Computed properties of Ni3S (C2/m)

The starting structure is a calculated one from the Alexandria database (agm002130776).

r2SCAN: meta-GGA DFT (VASP), gave the structure
PBEsol: plane-wave DFT (VASP), relaxed for itself
MACE-MPA-0: machine-learned potential, relaxed for itself

Computing times, on virtual CPUs of a shared Intel Xeon server
Method | k-points | One run
r2SCAN (VASP) | 12×12×6 | not given
r2SCAN (GPAW) | 12×12×6 | 19 min on 8 CPUs
PBEsol (VASP) | 12×12×6 | not given
SCAN+rVV10 (VASP) | 12×12×6 | not given
MACE-MPA-0 | n/a | under 1 s on 1 CPU
PBEsol+DMFT (w2dynamics) | 10×10×6 | not given
One run is the wall time to compute the 8-atom cell from scratch, at fixed geometry with those k-points, plus any analysis of its bands, orbitals and charges, which differs between methods. DMFT's k-points and times are for primitive cells, which can have fewer atoms, and one run covers its bands and all the iterations of its loop.

The properties listed below are for a state with no moment on Ni. The formation energy's elemental references include the S8 molecule. The density of states is a broadened average over interpolated bands, and can be 20% or more from the value at the Fermi level itself. The k-mesh alone can make changes of about 3% in the density of states, so its trend here is hardly resolved.

The crystal is monoclinic (C2/m). Its primitive cell in POSCAR format:
Ni3S
1.0
-1.755 3.9565 0.0144
1.755 3.9565 0.0144
0 -1.6168 -6.7366
S Ni
2 6
Direct
0.3969 0.3969 0.159
0.6031 0.6031 0.841
0.0141 0.0141 0.3224
0.9859 0.9859 0.6776
0.3127 0.3127 0.8111
0.6873 0.6873 0.1889
0.3344 0.3344 0.447
0.6656 0.6656 0.553

Method | Formation energy (eV/atom) | Volume per atom (Å³) | Bulk modulus (GPa) | Density of states at E_F (states/eV per atom)
r2SCAN | −0.171 | 11.68 | n/a | 0.92
PBEsol | −0.229 | 11.44 | n/a | 0.95
MACE-MPA-0 | −0.148 | 12.01 | 135 | n/a

It has no band gap in r2SCAN, and the states at the Fermi level are mainly Ni d. Dynamical mean-field theory (PBEsol+DMFT in w2dynamics; U = 8.5 eV and J = 0.93 eV on Ni d; a static U of 3 eV on S p) describes the paramagnet at 600 K. Such results depend on U and J, and some true Mott insulators stay metals. The paramagnet is a Fermi liquid. It has a mass enhancement of 1.7 and no large unscreened d moment.

At 0 K, MACE-MPA-0 finds no imaginary vibration in a supercell of 32 atoms.